Relaxed structures: Zr2WSi2

Superlattices of Zr2WSi2 and Zr2WGe2 were built with (100) interfaces. Each has n planes of Si and then n of Ge, and n was varied. Indices refer to the conventional cell of the ordered crystal (P4/mbm). Each stands free: its atoms and lattice relaxed, so the two kinds of layer share one in-plane lattice. The two pure crystals are given unstrained, in the same structure.

Zr2WSiGe (Pmc21), 2 + 2 superlattice, relaxed in PBEsol (GPAW):
{"group": "Pmc2_1", "cell": {"a": 3.766, "b": 6.737, "c": 6.709}, "sites": [["Ge", "2b", 0.5, 0.1208, 0.1297], ["Si", "2b", 0.5, 0.3829, 0.8697], ["W", "2b", 0.5, 0.2547, 0.5032], ["Zr", "2a", 0, 0.0827, 0.8232], ["Zr", "2a", 0, 0.4261, 0.1741]]}

Zr2WSiGe (P2/m), 4 + 4 superlattice, relaxed in PBEsol (GPAW):
{"group": "P2/m", "cell": {"a": 6.713, "b": 3.765, "c": 13.471, "beta": 90.01}, "sites": [["Ge", "2n", 0.1284, 0.5, 0.687], ["Ge", "2n", 0.3688, 0.5, 0.4329], ["Si", "2n", 0.1319, 0.5, 0.1821], ["Si", "2n", 0.3715, 0.5, 0.9361], ["W", "1b", 0, 0.5, 0], ["W", "1f", 0, 0.5, 0.5], ["W", "2n", 0.4987, 0.5, 0.2466], ["Zr", "2m", 0.1729, 0, 0.8401], ["Zr", "2m", 0.1772, 0, 0.332], ["Zr", "2m", 0.3221, 0, 0.586], ["Zr", "2m", 0.3274, 0, 0.086]]}

Zr2WGe2 (P4/mbm), relaxed in PBEsol (GPAW):
{"group": "P4/mbm", "cell": {"a": 6.779, "c": 3.779}, "sites": [["Ge", "4h", 0.1325, 0.3675, 0.5], ["W", "2b", 0, 0, 0.5], ["Zr", "4g", 0.1727, 0.6727, 0]]}
